Relaxed structures: BaSi2

One point defect at a time was put into BaSi2: Si vacancy; Si interstitial; N interstitial. The perfect cell has 24 atoms. Its lattice was held, and the atoms relaxed.

A neutral Si vacancy in BaSi2 (P4332), 24-atom cell, relaxed in r2SCAN (VASP):
{"group": "R3", "cell": {"a": 9.527, "c": 23.336}, "sites": [["Ba", "3a", 0, 0, 0.4595], ["Ba", "3a", 0, 0, 0.9365], ["Ba", "9b", 0.0846, 0.4133, 0.8544], ["Ba", "9b", 0.0848, 0.4154, 0.3506], ["Si", "3a", 0, 0, 0.0824], ["Si", "3a", 0, 0, 0.2977], ["Si", "3a", 0, 0, 0.7862], ["Si", "9b", 0.0461, 0.6161, 0.2343], ["Si", "9b", 0.0548, 0.608, 0.7353], ["Si", "9b", 0.1107, 0.7173, 0.471], ["Si", "9b", 0.1152, 0.7274, 0.9722]]}

A neutral Si vacancy in BaSi2 (P4332), 24-atom cell, relaxed in PBEsol (VASP):
{"group": "R3", "cell": {"a": 9.421, "c": 23.077}, "sites": [["Ba", "3a", 0, 0, 0.459], ["Ba", "3a", 0, 0, 0.9357], ["Ba", "9b", 0.0841, 0.4144, 0.3511], ["Ba", "9b", 0.0864, 0.4138, 0.8542], ["Si", "3a", 0, 0, 0.0825], ["Si", "3a", 0, 0, 0.2975], ["Si", "3a", 0, 0, 0.7862], ["Si", "9b", 0.0513, 0.771, 0.568], ["Si", "9b", 0.0527, 0.6061, 0.7356], ["Si", "9b", 0.1118, 0.7204, 0.4714], ["Si", "9b", 0.1136, 0.7279, 0.9713]]}

A neutral N interstitial in BaSi2 (P4332), 24-atom cell, relaxed in r2SCAN (VASP):
25
Lattice="-6.7364 0 6.7364 0 -6.7364 6.7364 6.7364 0 6.7364" pbc="T T T"
Si 0.464 -0.69 3.921
Si -1.092 -2.469 4.595
Ba 2.429 -2.647 5.921
Si -0.615 -4.093 6.264
Ba 5.694 -0.992 7.634
Ba -0.983 -0.947 7.557
Si -2.374 -4.589 7.868
Si 1.99 -1.047 8.84
Si -4.602 -1.247 8.967
Ba 0.749 -4.303 9.263
N 3.626 -1.426 9.263
Si -2.931 -2.918 9.558
Si 4.005 -3.062 9.686
Si 0.414 -0.641 10.679
Ba -2.676 -6.094 10.891
Ba 4.105 -6.035 10.968
Si -1.269 -2.338 11.231
Si 0.959 -5.667 12.262
Si -5.727 -5.748 12.394
Ba 2.406 -2.623 12.604
Si -0.696 -4.043 12.868
Si 2.583 -6.145 13.93
Si -4.022 -6.321 14.031
Si -2.325 -4.638 14.583
Ba 0.729 -4.323 15.999

A neutral N interstitial in BaSi2 (P4332), 24-atom cell, relaxed in PBEsol (VASP):
25
Lattice="-6.6617 0 6.6617 0 -6.6617 6.6617 6.6617 0 6.6617" pbc="T T T"
Si 0.436 -0.681 3.864
Si -1.101 -2.437 4.555
Ba 2.397 -2.616 5.847
Si -0.601 -4.045 6.212
Ba 5.649 -0.973 7.534
Ba -0.961 -0.939 7.476
Si -2.347 -4.56 7.794
Si 1.968 -1.06 8.748
Si -4.564 -1.245 8.861
Ba 0.733 -4.263 9.16
N 3.633 -1.363 9.16
Si -2.911 -2.899 9.458
Si 3.937 -3.028 9.572
Si 0.399 -0.634 10.553
Ba -2.639 -6.009 10.786
Ba 4.057 -5.957 10.844
Si -1.269 -2.301 11.115
Si 0.951 -5.597 12.108
Si -5.647 -5.676 12.237
Ba 2.38 -2.599 12.473
Si -0.679 -3.982 12.744
Si 2.559 -6.097 13.765
Si -3.967 -6.265 13.866
Si -2.299 -4.598 14.428
Ba 0.716 -4.28 15.821
